Computed properties of Nb6NiBi2 (P-62m)

This crystal was modelled from Ti6NiBi2 (P-62m) by replacing Ti by Mn, then replacing Mn by Nb.

How was it computed?
r2SCAN: meta-GGA DFT (our DFT code), gave the structure
HSE06: hybrid DFT (our DFT code), relaxed for itself
PBEsol: plane-wave DFT (VASP), relaxed for itself

Computing times, on virtual CPUs of a shared AMD EPYC server
Method | k-points | One run
r2SCAN (our DFT code) | 5×5×9 | 64 s on 1 CPU
r2SCAN (GPAW) | 5×5×9 | not given
PBEsol (VASP) | 5×5×9 | not given
r2SCAN+rVV10 (our DFT code) | 5×5×9 | 42 s on 1 CPU
HSE06 (our DFT code) | 5×5×9 | 94 s on 6 CPUs
HISS (our DFT code) | 5×5×9 | 1.9 min on 6 CPUs
One run is the wall time to compute the 9-atom cell from scratch, at fixed geometry with those k-points, plus any analysis of its bands, orbitals and charges, which differs between methods.

The properties listed below are for a state with no moment on Ni. HSE06 tends to make a metal's bands too wide and its moments too large, so a GGA is often nearer to measurement. The density of states is a broadened average over interpolated bands, and can be 20% or more from the value at the Fermi level itself.

What does the calculation predict?
Property | r2SCAN | HSE06 | PBEsol
Formation energy (eV/atom) | 0.069 | 0.041 | 0.073
Volume per atom (Å³) | 19.11 | 18.79 | 18.64
Density of states at E_F (states/eV per atom) | 0.87 | 0.56 | 0.92

It has no band gap in r2SCAN, and the states at the Fermi level are mainly Nb d. It has none in HSE06 or HISS either. SOGGA11 in the program VASP has no result, as it relaxes the parent to another structure.

What is known of its stability?
At 0 K, the machine-learned potential PET-OMat-S finds a vibration that is very soft or unstable. In r2SCAN it is unstable against its elements.

Where are the atoms?
The crystal is hexagonal (P-62m). Its primitive cell in JSON:
{"lattice_angstrom": [[0.0, -3.7648, 6.5209], [0.0, 7.5296, 0.0], [-3.5031, 0.0, 0.0]], "species": ["Nb", "Nb", "Nb", "Nb", "Nb", "Nb", "Ni", "Bi", "Bi"], "fractional": [[0.3626, 0.0, 0.0], [0.6374, 0.6374, 0.0], [0.0, 0.3626, 0.0], [0.7616, 0.0, 0.5], [0.2384, 0.2384, 0.5], [0.0, 0.7616, 0.5], [0.0, 0.0, 0.0], [0.3333, 0.6667, 0.5], [0.6667, 0.3333, 0.5]]}